Relaxed structures: Lu3AlO6

In Lu3AlO6, every Lu atom was replaced by Ga or In. Each began in the structure of Lu3AlO6, and the atoms and the lattice relaxed within its symmetry.

Ga3AlO6 (Cmc21), relaxed in HSE06 (VASP) (doubtful: the result may have an error that comes from the set-up or the analysis):
{"group": "Cmc2_1", "cell": {"a": 8.178, "b": 9.373, "c": 5.462}, "sites": [["Al", "4a", 0, 0.3426, 0.4747], ["Ga", "4a", 0, 0.0475, 0.7947], ["Ga", "8b", 0.1875, 0.3504, 0.9921], ["O", "4a", 0, 0.2584, 0.7801], ["O", "4a", 0, 0.4744, 0.0492], ["O", "8b", 0.1546, 0.0082, 0.54], ["O", "8b", 0.1698, 0.2736, 0.3141]]}

Ga3AlO6 (Cmc21), relaxed in PBEsol (VASP) (doubtful: the result may have an error that comes from the set-up or the analysis):
{"group": "Cmc2_1", "cell": {"a": 8.184, "b": 9.389, "c": 5.437}, "sites": [["Al", "4a", 0, 0.3488, 0.4673], ["Ga", "4a", 0, 0.0495, 0.7925], ["Ga", "8b", 0.1883, 0.3496, 0.9888], ["O", "4a", 0, 0.2614, 0.7776], ["O", "4a", 0, 0.4713, 0.0725], ["O", "8b", 0.1561, 0.006, 0.5389], ["O", "8b", 0.1706, 0.2739, 0.3128]]}

Ga3AlO6 (Cmc21), relaxed in r2SCAN (VASP) (doubtful: the result may have an error that comes from the set-up or the analysis):
{"group": "Cmc2_1", "cell": {"a": 8.187, "b": 9.369, "c": 5.463}, "sites": [["Al", "4a", 0, 0.3427, 0.4737], ["Ga", "4a", 0, 0.0475, 0.7957], ["Ga", "8b", 0.187, 0.3504, 0.9903], ["O", "4a", 0, 0.2587, 0.7796], ["O", "4a", 0, 0.4748, 0.0518], ["O", "8b", 0.1555, 0.0069, 0.5416], ["O", "8b", 0.1695, 0.2733, 0.3133]]}

In3AlO6 (Cmc21), relaxed in PBEsol (VASP) (doubtful: the result may have an error that comes from the set-up or the analysis):
{"group": "Cmc2_1", "cell": {"a": 8.565, "b": 10.393, "c": 5.378}, "sites": [["Al", "4a", 0, 0.3179, 0.4213], ["In", "4a", 0, 0.1014, 0.9706], ["In", "8b", 0.1983, 0.3874, 0.9232], ["O", "4a", 0, 0.2731, 0.7443], ["O", "4a", 0, 0.486, 0.4509], ["O", "8b", 0.1533, 0.253, 0.2351], ["O", "8b", 0.1616, 0.0132, 0.6936]]}

In3AlO6 (Cmc21), relaxed in r2SCAN (VASP) (doubtful: the result may have an error that comes from the set-up or the analysis):
{"group": "Cmc2_1", "cell": {"a": 8.569, "b": 10.393, "c": 5.385}, "sites": [["Al", "4a", 0, 0.3185, 0.4223], ["In", "4a", 0, 0.1008, 0.9669], ["In", "8b", 0.1986, 0.387, 0.9239], ["O", "4a", 0, 0.2728, 0.743], ["O", "4a", 0, 0.4859, 0.4511], ["O", "8b", 0.1532, 0.2547, 0.2387], ["O", "8b", 0.1616, 0.0118, 0.6913]]}

In3AlO6 (Cmc21), held on the lattice of Lu3AlO6, relaxed in HSE06 (VASP) (doubtful: the result may have an error that comes from the set-up or the analysis):
{"group": "Cmc2_1", "cell": {"a": 8.69, "b": 10.873, "c": 5.286}, "sites": [["Al", "4a", 0, 0.3217, 0.423], ["In", "4a", 0, 0.1, 0.9542], ["In", "8b", 0.199, 0.3871, 0.9283], ["O", "4a", 0, 0.2749, 0.7509], ["O", "4a", 0, 0.4846, 0.4402], ["O", "8b", 0.1553, 0.258, 0.2465], ["O", "8b", 0.1607, 0.006, 0.6866]]}

In3AlO6 (Cmc21), held on the lattice of Lu3AlO6, relaxed in PBEsol (VASP) (doubtful: the result may have an error that comes from the set-up or the analysis):
{"group": "Cmc2_1", "cell": {"a": 8.626, "b": 10.78, "c": 5.267}, "sites": [["Al", "4a", 0, 0.3156, 0.4198], ["In", "4a", 0, 0.1036, 0.9761], ["In", "8b", 0.1971, 0.3897, 0.927], ["O", "4a", 0, 0.2771, 0.7513], ["O", "4a", 0, 0.4796, 0.4227], ["O", "8b", 0.1532, 0.2487, 0.2344], ["O", "8b", 0.1613, 0.0146, 0.6992]]}

In3AlO6 (Cmc21), held on the lattice of Lu3AlO6, relaxed in r2SCAN (VASP) (doubtful: the result may have an error that comes from the set-up or the analysis):
{"group": "Cmc2_1", "cell": {"a": 8.666, "b": 10.831, "c": 5.281}, "sites": [["Al", "4a", 0, 0.3163, 0.4204], ["In", "4a", 0, 0.1032, 0.9727], ["In", "8b", 0.1975, 0.3894, 0.9273], ["O", "4a", 0, 0.277, 0.75], ["O", "4a", 0, 0.4791, 0.4242], ["O", "8b", 0.1527, 0.2503, 0.2376], ["O", "8b", 0.1613, 0.0134, 0.697]]}
